Crystal record: Sc4InN5 (R-3m)

The starting structure is that of ScN (Fm-3m), with 1/5 of the Sc replaced by In in one ordered arrangement.

PBEsol: plane-wave DFT (VASP), gave the structure
PET-OMAD-S: machine-learned potential, relaxed for itself

Computing times, on virtual CPUs of a shared server
Method | k-points | One run
PBEsol (VASP) | 9×9×9 | 3.4 min on 2 CPUs
PET-OMAD-S | n/a | under 1 s on 1 CPU
One run is the wall time to compute the 10-atom cell from scratch, at fixed geometry with those k-points, plus any analysis of its bands, orbitals and charges, which differs between methods.

Property | Method and value
Band gap (eV) | PBEsol gives 0.38
Formation energy (eV/atom) | PBEsol gives −1.624, PET-OMAD-S gives −1.631
Volume per atom (Å³) | PBEsol gives 11.47, PET-OMAD-S gives 11.43
Bulk modulus (GPa) | PET-OMAD-S gives 197
Harmonic-mean electron mass (m_e) | PBEsol gives 0.360
Harmonic-mean hole mass (m_e) | PBEsol gives 0.38
Highest TO phonon at Γ (cm⁻¹) | PBEsol gives 639, PET-OMAD-S gives 640

In PBEsol the gap is indirect; the valence edge is mainly N p; the conduction edge is mainly Sc d.

At 0 K, PBEsol finds no imaginary vibration at the zone centre.

data_Sc4InN5
_symmetry_space_group_name_H-M 'R-3m'
_symmetry_Int_Tables_number 166
_cell_length_a 3.198
_cell_length_b 3.198
_cell_length_c 38.848
_cell_angle_alpha 90
_cell_angle_beta 90
_cell_angle_gamma 120
loop_
_atom_site_label
_atom_site_fract_x
_atom_site_fract_y
_atom_site_fract_z
N1 0 0 0.298
N2 0 0 0.1005
N3 0 0 0.5
Sc1 0 0 0.4006
Sc2 0 0 0.1997
In1 0 0 0

Sc has 6 N at 2.22 to 2.25 Å; In has 6 N at 2.30 Å.